Relaxed structures: Y8GeAs3Te3

One point defect at a time was put into Y8GeAs3Te3: Y vacancy (6-fold site); C interstitial. The perfect cell has 30 atoms. Its lattice was held, and the atoms relaxed.

Y8GeAs3Te3 (R-3m), relaxed in r2SCAN:
{"group": "R-3m", "cell": {"a": 8.362, "c": 20.988}, "sites": [["As", "9e", 0, 0.5, 0], ["Ge", "3a", 0, 0, 0], ["Te", "9d", 0, 0.5, 0.5], ["Y", "6c", 0, 0, 0.261], ["Y", "18h", 0.0004, 0.5002, 0.2592]]}

Y8GeAs3Te3 (R-3m), relaxed in PBEsol:
{"group": "R-3m", "cell": {"a": 8.255, "c": 20.692}, "sites": [["As", "9e", 0, 0.5, 0], ["Ge", "3a", 0, 0, 0], ["Te", "9d", 0, 0.5, 0.5], ["Y", "6c", 0, 0, 0.2604], ["Y", "18h", 0.0013, 0.5006, 0.2586]]}

A neutral Y vacancy (6-fold site) in Y8GeAs3Te3 (R-3m), 30-atom cell, relaxed in r2SCAN:
{"group": "R3m", "cell": {"a": 8.362, "c": 41.976}, "sites": [["As", "9b", 0.0012, 0.5006, 0.0004], ["As", "9b", 0.0052, 0.5026, 0.4999], ["Ge", "3a", 0, 0, 0.4994], ["Ge", "3a", 0, 0, 0.9999], ["Te", "9b", 0.0043, 0.5021, 0.2499], ["Te", "9b", 0.0066, 0.5033, 0.7506], ["Y", "3a", 0, 0, 0.3721], ["Y", "3a", 0, 0, 0.6313], ["Y", "3a", 0, 0, 0.8701], ["Y", "9b", 0.0003, 0.5002, 0.6297], ["Y", "9b", 0.006, 0.503, 0.8685], ["Y", "9b", 0.1675, 0.3349, 0.7046], ["Y", "9b", 0.1682, 0.3364, 0.462]]}

A neutral Y vacancy (6-fold site) in Y8GeAs3Te3 (R-3m), 30-atom cell, relaxed in PBEsol:
{"group": "R3m", "cell": {"a": 8.255, "c": 41.385}, "sites": [["As", "9b", 0.0017, 0.5009, 0.4994], ["As", "9b", 0.0019, 0.5009, 0.0005], ["Ge", "3a", 0, 0, 0.4994], ["Ge", "3a", 0, 0, 0.9998], ["Te", "9b", 0.0035, 0.5017, 0.2498], ["Te", "9b", 0.0109, 0.5055, 0.7511], ["Y", "3a", 0, 0, 0.3729], ["Y", "3a", 0, 0, 0.631], ["Y", "3a", 0, 0, 0.8698], ["Y", "9b", 0.0063, 0.5031, 0.8689], ["Y", "9b", 0.1668, 0.3337, 0.7048], ["Y", "9b", 0.1672, 0.3344, 0.9627], ["Y", "9b", 0.1685, 0.337, 0.4617]]}

A neutral C interstitial in Y8GeAs3Te3 (R-3m), 30-atom cell, relaxed in r2SCAN:
{"group": "R-3m", "cell": {"a": 8.362, "c": 41.976}, "sites": [["As", "18h", 0.0002, 0.5001, 0.749], ["C", "3a", 0, 0, 0], ["Ge", "6c", 0, 0, 0.2548], ["Te", "9d", 0, 0.5, 0.5], ["Te", "9e", 0, 0.5, 0], ["Y", "6c", 0, 0, 0.1185], ["Y", "6c", 0, 0, 0.3791], ["Y", "18h", 0.0141, 0.507, 0.8831], ["Y", "18h", 0.0415, 0.5207, 0.6274]]}

A neutral C interstitial in Y8GeAs3Te3 (R-3m), 30-atom cell, relaxed in PBEsol:
{"group": "R-3m", "cell": {"a": 8.255, "c": 41.385}, "sites": [["As", "18h", 0, 0.5, 0.7491], ["C", "3a", 0, 0, 0], ["Ge", "6c", 0, 0, 0.2558], ["Te", "9d", 0, 0.5, 0.5], ["Te", "9e", 0, 0.5, 0], ["Y", "6c", 0, 0, 0.1187], ["Y", "6c", 0, 0, 0.3788], ["Y", "18h", 0.0153, 0.5076, 0.8831], ["Y", "18h", 0.0423, 0.5211, 0.6276]]}
